B4P2AsSb (Amm2)

The starting structure is that of BAs (F-43m), with 1/2 of the As replaced by P and 1/4 of the As replaced by Sb in one ordered arrangement.

How was it computed?
Structure relaxed by r2SCAN in the program VASP. Also run on that structure: the hybrid HSE06 (VASP).

Computing times, on virtual CPUs of a shared Intel Xeon server
Method | k-points | One run
r2SCAN (VASP) | 8×5×5 | not given
GLLB-SC (GPAW) | 8×5×5 | 2 min on 2 CPUs
SCAN+rVV10 (VASP) | 8×5×5 | not given
HSE12 (VASP) | 4×3×3 | not given
HSE06 (VASP) | 4×3×3 | not given
One run is the wall time to compute the 8-atom cell from scratch, at fixed geometry with those k-points, plus any analysis of its bands, orbitals and charges, which differs between methods.

Spin-orbit coupling is left out of the gap, though the crystal holds Sb. The formation energy's elemental references include orthorhombic P. A mobility here is the drift mobility that phonons alone allow, with no impurities, defects or alloy disorder; a Hall mobility can be 0.6 to 2 times that. It is from the Boltzmann equation at the r2SCAN geometry, with bands fitted to a separate HSE06 run and spin–orbit coupling added. The phonons and couplings are PBEsol's, as the program for them takes no meta-GGA. The phonons are adjusted to match the speeds of sound and zone-centre vibrations of r2SCAN (VASP), and PBEsol's permittivity is lowered by a rule tuned to measured ones. In tests with r2SCAN the mobility was 0.7 to 1.2 times the highest measured one for the purest crystals (Si, Ge, GaAs and InP). Across 33 crystals this ratio was typically 1.3, as it was with PBEsol, and between 0.8 and 5 in four cases out of five. A change of under about 10% can be numerical. For electrons, two kinds of valley lie so close in energy that HSE06's usual error could change the mobility greatly.

Where are the atoms?
data_B4P2AsSb
_symmetry_space_group_name_H-M 'Amm2'
_symmetry_Int_Tables_number 38
_cell_length_a 3.371
_cell_length_b 6.753
_cell_length_c 9.605
_cell_angle_alpha 90
_cell_angle_beta 90
_cell_angle_gamma 90
loop_
_atom_site_label
_atom_site_fract_x
_atom_site_fract_y
_atom_site_fract_z
B1 0.5 0 0.6436
B2 0 0.2599 0.3634
B3 0.5 0 0.1302
P1 0.5 0.2531 0.2502
As1 0 0 0.9983
Sb1 0 0 0.5008

What does the calculation predict?
Property | r2SCAN | HSE06
Band gap (eV) | 0.78 | 1.30
Formation energy (eV/atom) | −0.084 | n/a
Volume per atom (Å³) | 13.66 | n/a
Electron mobility at 300 K (mean over directions), in cm²/(V s) | 761 | n/a

In r2SCAN the gap is indirect; the valence edge is mainly B p and Sb p. With a denser mesh of phonons and another sample of states, r2SCAN gives an electron mobility at 300 K (mean over directions) of 858 cm²/(V s).

What is known of its stability?
At 0 K, r2SCAN finds no imaginary vibration at the zone centre.